Crystal record: CoPtPd2Si4 (Pm)

The starting structure is that of PtSi (Pnma), with 1/2 of the Pt replaced by Pd and 1/4 of the Pt replaced by Co in one ordered arrangement.

We optimised the atoms and lattice with plane-wave PBEsol in VASP, keeping the symmetry. For comparison we relaxed it with the machine-learned potential PET-OMat-S.

Computing times, on virtual CPUs of a shared server
Method | k-points | One run
PBEsol (VASP) | 7×12×7 | 5.3 min on 2 CPUs
r2SCAN (VASP) | 7×12×7 | 12 min on 6 CPUs
PET-OMat-S | n/a | under 1 s on 1 CPU
One run is the wall time to compute the 8-atom cell from scratch, at fixed geometry with those k-points, plus any analysis of its bands, orbitals and charges, which differs between methods.

The density of states is a broadened average over interpolated bands, and can be 20% or more from the value at the Fermi level itself. The properties listed below are for a state with no moment on Co.

Property | Method and value
Formation energy (eV/atom) | PBEsol gives −0.670, PET-OMat-S gives −0.562
Volume per atom (Å³) | PBEsol gives 13.81, PET-OMat-S gives 14.28
Bulk modulus (GPa) | PET-OMat-S gives 160
Density of states at E_F (states/eV per atom) | PBEsol gives 0.24

It has no band gap in PBEsol.

At 0 K, PET-OMat-S finds no imaginary vibration in a supercell of 32 atoms.

The crystal is monoclinic (Pm). Its primitive cell in extended XYZ format, in Å:
8
Lattice="0 -0.0428 5.4461 -3.4191 0 0 0 -5.9324 -0.0018" pbc="T T T"
Si 0 -0.39 3.623
Si -1.71 -5.385 1.841
Si 0 -2.576 1.034
Si -1.71 -3.559 4.34
Co 0 -4.144 2.754
Pd 0 -4.79 0.045
Pd -1.71 -1.179 5.441
Pt -1.71 -1.877 2.7